Relaxed structures: Fe

In pure Fe, one Fe atom in 32 was replaced by Al or Mn. All runs used one cell of 32 atoms, in which the atoms and the lattice relaxed.

Al substituting for Fe in Fe (I4/mmm), 1 in 32, spin-polarized, relaxed in PBE (VASP):
{"group": "I4/mmm", "cell": {"a": 9.702, "c": 7.394}, "sites": [["Al", "2a", 0, 0, 0], ["Fe", "2b", 0, 0, 0.5], ["Fe", "4c", 0, 0.5, 0], ["Fe", "8h", 0.2492, 0.2492, 0], ["Fe", "8i", 0, 0.2563, 0], ["Fe", "8j", 0, 0.2506, 0.5], ["Fe", "16k", 0.1253, 0.3747, 0.25], ["Fe", "16m", 0.1272, 0.1272, 0.2541]]}
